Relaxed structures: GaAl2As3

One point defect at a time was put into GaAl2As3: Al vacancy (site 2 of 2); As-on-Ga antisite; Ga interstitial. The perfect cell has 24 atoms. Its lattice was held, and the atoms relaxed.

A neutral Al vacancy (site 2 of 2) in GaAl2As3 (P3m1), 24-atom cell, relaxed in r2SCAN (VASP):
{"group": "P3m1", "cell": {"a": 8.025, "c": 9.823}, "sites": [["Al", "1c", "2/3", "1/3", 0.9988], ["Al", "3d", 0.1631, 0.3262, 0.9954], ["Al", "3d", 0.5001, 0.0002, 0.6663], ["As", "1a", 0, 0, 0.9038], ["As", "1b", "1/3", "2/3", 0.5832], ["As", "1c", "2/3", "1/3", 0.2512], ["As", "3d", 0.0012, 0.5006, 0.9178], ["As", "3d", 0.1654, 0.3308, 0.2492], ["As", "3d", 0.3239, 0.162, 0.5877], ["Ga", "1b", "1/3", "2/3", 0.3311], ["Ga", "3d", 0.3321, 0.1661, 0.3388]]}

A neutral Al vacancy (site 2 of 2) in GaAl2As3 (P3m1), 24-atom cell, relaxed in PBEsol (VASP):
{"group": "P3m1", "cell": {"a": 8.027, "c": 9.825}, "sites": [["Al", "1c", "2/3", "1/3", 0.0009], ["Al", "3d", 0.1614, 0.3228, 0.9938], ["Al", "3d", 0.5015, 0.003, 0.6646], ["As", "1a", 0, 0, 0.8909], ["As", "1b", "1/3", "2/3", 0.5826], ["As", "1c", "2/3", "1/3", 0.2553], ["As", "3d", 0.0012, 0.5006, 0.9177], ["As", "3d", 0.1647, 0.3295, 0.2488], ["As", "3d", 0.3102, 0.1551, 0.5915], ["Ga", "1b", "1/3", "2/3", 0.3295], ["Ga", "3d", 0.331, 0.1655, 0.3418]]}

A neutral Al vacancy (site 2 of 2) in GaAl2As3 (P3m1), 24-atom cell, relaxed in LDA (CP2K):
{"group": "P3m1", "cell": {"a": 7.962, "c": 9.743}, "sites": [["Al", "1a", 0, 0, 0.001], ["Al", "3d", 0.0104, 0.5052, 0.9934], ["Al", "3d", 0.3304, 0.1652, 0.6644], ["As", "1a", 0, 0, 0.2553], ["As", "1b", "1/3", "2/3", 0.8905], ["As", "1c", "2/3", "1/3", 0.5828], ["As", "3d", 0.004, 0.502, 0.2484], ["As", "3d", 0.1787, 0.3575, 0.5923], ["As", "3d", 0.3344, 0.1672, 0.9175], ["Ga", "1c", "2/3", "1/3", 0.3293], ["Ga", "3d", 0.168, 0.336, 0.3423]]}

A neutral As-on-Ga antisite in GaAl2As3 (P3m1), 24-atom cell, relaxed in r2SCAN (VASP):
{"group": "P3m1", "cell": {"a": 8.025, "c": 9.823}, "sites": [["Al", "1b", "1/3", "2/3", 0.0032], ["Al", "1c", "2/3", "1/3", 0.6614], ["Al", "3d", 0.1679, 0.3359, 0.6696], ["Al", "3d", 0.3359, 0.168, 0.9955], ["As", "1a", 0, 0, 0.334], ["As", "1a", 0, 0, 0.6026], ["As", "1b", "1/3", "2/3", 0.2512], ["As", "1c", "2/3", "1/3", 0.9093], ["As", "3d", 0.001, 0.5005, 0.5834], ["As", "3d", 0.1679, 0.3357, 0.9192], ["As", "3d", 0.3481, 0.1741, 0.2438], ["Ga", "3d", 0.0019, 0.501, 0.3346]]}

A neutral As-on-Ga antisite in GaAl2As3 (P3m1), 24-atom cell, relaxed in PBEsol (VASP):
{"group": "P3m1", "cell": {"a": 8.027, "c": 9.825}, "sites": [["Al", "1b", "1/3", "2/3", 0.002], ["Al", "1c", "2/3", "1/3", 0.6616], ["Al", "3d", 0.168, 0.336, 0.6692], ["Al", "3d", 0.3356, 0.1678, 0.9964], ["As", "1a", 0, 0, 0.3313], ["As", "1a", 0, 0, 0.5973], ["As", "1b", "1/3", "2/3", 0.251], ["As", "1c", "2/3", "1/3", 0.91], ["As", "3d", 0.001, 0.5005, 0.5835], ["As", "3d", 0.1675, 0.335, 0.9187], ["As", "3d", 0.3487, 0.1743, 0.2455], ["Ga", "3d", 0.0024, 0.5012, 0.3356]]}

A neutral As-on-Ga antisite in GaAl2As3 (P3m1), 24-atom cell, relaxed in LDA (CP2K):
{"group": "P3m1", "cell": {"a": 7.962, "c": 9.743}, "sites": [["Al", "1b", "1/3", "2/3", 0.0028], ["Al", "1c", "2/3", "1/3", 0.6614], ["Al", "3d", 0.1679, 0.3358, 0.6694], ["Al", "3d", 0.3361, 0.168, 0.9958], ["As", "1a", 0, 0, 0.3336], ["As", "1a", 0, 0, 0.6009], ["As", "1b", "1/3", "2/3", 0.251], ["As", "1c", "2/3", "1/3", 0.9093], ["As", "3d", 0.0011, 0.5005, 0.5836], ["As", "3d", 0.1677, 0.3354, 0.919], ["As", "3d", 0.3483, 0.1741, 0.2443], ["Ga", "3d", 0.0022, 0.5011, 0.3349]]}

A neutral Ga interstitial in GaAl2As3 (P3m1), 24-atom cell, relaxed in r2SCAN (VASP):
{"group": "P3m1", "cell": {"a": 8.025, "c": 9.823}, "sites": [["Al", "1a", 0, 0, 0.6648], ["Al", "1c", "2/3", "1/3", 0.0149], ["Al", "3d", 0.0117, 0.5058, 0.658], ["Al", "3d", 0.1653, 0.3306, 0.9976], ["As", "1a", 0, 0, 0.9131], ["As", "1b", "1/3", "2/3", 0.5683], ["As", "1c", "2/3", "1/3", 0.2586], ["As", "3d", 0.0047, 0.5024, 0.9162], ["As", "3d", 0.1662, 0.3325, 0.2451], ["As", "3d", 0.3286, 0.1643, 0.5784], ["Ga", "1b", "1/3", "2/3", 0.3185], ["Ga", "1c", "2/3", "1/3", 0.7559], ["Ga", "3d", 0.3293, 0.1647, 0.3288]]}

A neutral Ga interstitial in GaAl2As3 (P3m1), 24-atom cell, relaxed in PBEsol (VASP):
{"group": "P3m1", "cell": {"a": 8.027, "c": 9.825}, "sites": [["Al", "1a", 0, 0, 0.6648], ["Al", "1c", "2/3", "1/3", 0.0159], ["Al", "3d", 0.0144, 0.5072, 0.6584], ["Al", "3d", 0.1651, 0.3303, 0.9975], ["As", "1a", 0, 0, 0.9129], ["As", "1b", "1/3", "2/3", 0.5642], ["As", "1c", "2/3", "1/3", 0.2603], ["As", "3d", 0.0038, 0.5019, 0.916], ["As", "3d", 0.1657, 0.3314, 0.2456], ["As", "3d", 0.3299, 0.1649, 0.5792], ["Ga", "1b", "1/3", "2/3", 0.3148], ["Ga", "1c", "2/3", "1/3", 0.7545], ["Ga", "3d", 0.3295, 0.1648, 0.3297]]}

A neutral Ga interstitial in GaAl2As3 (P3m1), 24-atom cell, relaxed in LDA (CP2K):
{"group": "P3m1", "cell": {"a": 7.962, "c": 9.743}, "sites": [["Al", "1a", 0, 0, 0.6649], ["Al", "1c", "2/3", "1/3", 0.0152], ["Al", "3d", 0.0136, 0.5068, 0.6584], ["Al", "3d", 0.1652, 0.3304, 0.9974], ["As", "1a", 0, 0, 0.913], ["As", "1b", "1/3", "2/3", 0.5657], ["As", "1c", "2/3", "1/3", 0.2593], ["As", "3d", 0.0042, 0.5021, 0.9161], ["As", "3d", 0.1659, 0.3318, 0.2452], ["As", "3d", 0.3295, 0.1648, 0.5793], ["Ga", "1b", "1/3", "2/3", 0.3161], ["Ga", "1c", "2/3", "1/3", 0.7545], ["Ga", "3d", 0.3297, 0.1648, 0.3295]]}
